Sr3Ca3Hg4 (Amm2)

The starting structure is that of Ca3Hg2 (P4/mbm), with half of the Ca replaced by Sr in one ordered arrangement.

Method
VASP relaxed the cell in PBEsol, with PBE PAW potentials (Ca_sv, Sr_sv, Hg), a 450 eV cutoff, Gaussian smearing of 0.1 eV. A copy was also relaxed with the machine-learned potential PET-OMAD-S.

Computing times, on virtual CPUs of a shared server
Method | k-points | One run
PBEsol (VASP) | 8×4×4 | 4.4 min on 2 CPUs
rSCAN (VASP) | 8×4×4 | 4.7 min on 6 CPUs
PET-OMAD-S | n/a | under 1 s on 1 CPU
One run is the wall time to compute the 10-atom cell from scratch, at fixed geometry with those k-points, plus any analysis of its bands, orbitals and charges, which differs between methods.

The density of states is a broadened average over interpolated bands, and can be 20% or more from the value at the Fermi level itself.

Structure
The crystal is orthorhombic (Amm2). Its primitive cell in extended XYZ format, in Å:
10
Lattice="4.3828 0 0 0 6.0712 6.0607 0 -6.0712 6.0607" pbc="T T T"
Ca 0 3.004 3.002
Ca 0 -3.004 3.002
Ca 2.191 0 1.933
Sr 2.191 1.93 6.035
Sr 2.191 0 10.24
Sr 2.191 -1.93 6.035
Hg 0 4.444 6.145
Hg 0 0 7.751
Hg 0 0 4.26
Hg 0 -4.444 6.145

Properties
Property | PBEsol | PET-OMAD-S
Formation energy (eV/atom) | −0.494 | −0.487
Bulk modulus (GPa) | n/a | 28
Density of states within 0.4 eV of E_F (states/eV per atom) | 0.84 | n/a

Stability
At 0 K, PET-OMAD-S finds no imaginary vibration in a supercell of 20 atoms.